Relaxed structures: Mg3Au

The outermost plane of Mg on both faces of a (0001) film of Mg3Au was replaced by Ag, In or Hg. The film has 8 atoms in its cell. They relaxed, at the in-plane lattice that an earlier step gave it.

A (0001) film of Mg3Au, about 8 Å thick, relaxed in PBEsol (VASP):
8
Lattice="4.6457 0 0 -2.3229 4.0233 0 0 0 20.1916" pbc="T T F"
Mg 2.323 1.341 6.636
Au 0 2.682 7.918
Mg 0 0 8.067
Mg 2.323 1.341 9.519
Mg 0 2.682 10.673
Mg 0 0 12.124
Au 2.323 1.341 12.274
Mg 0 2.682 13.556

A (0001) film of Mg3Au, about 8 Å thick, with Ag for the outermost Mg, relaxed in PBEsol (VASP):
8
Lattice="4.6457 0 0 -2.3229 4.0233 0 0 0 19.8924" pbc="T T F"
Ag 2.323 1.341 6.615
Mg 0 0 7.378
Au 0 2.682 7.964
Mg 2.323 1.341 9.231
Mg 0 2.682 10.661
Au 2.323 1.341 11.929
Mg 0 0 12.514
Ag 0 2.682 13.277

A (0001) film of Mg3Au, about 8 Å thick, with In for the outermost Mg, relaxed in PBEsol (VASP):
8
Lattice="4.6457 0 0 -2.3229 4.0233 0 0 0 19.8924" pbc="T T F"
In 2.323 1.341 6.417
Mg 0 0 7.815
Au 0 2.682 7.865
Mg 2.323 1.341 9.329
Mg 0 2.682 10.564
Au 2.323 1.341 12.027
Mg 0 0 12.078
In 0 2.682 13.476

A (0001) film of Mg3Au, about 8 Å thick, with Hg for the outermost Mg, relaxed in PBEsol (VASP):
8
Lattice="4.6457 0 0 -2.3229 4.0233 0 0 0 19.8924" pbc="T T F"
Hg 2.323 1.341 6.297
Mg 0 0 7.429
Au 0 2.682 8.068
Mg 2.323 1.341 9.155
Mg 0 2.682 10.737
Au 2.323 1.341 11.824
Mg 0 0 12.463
Hg 0 2.682 13.595
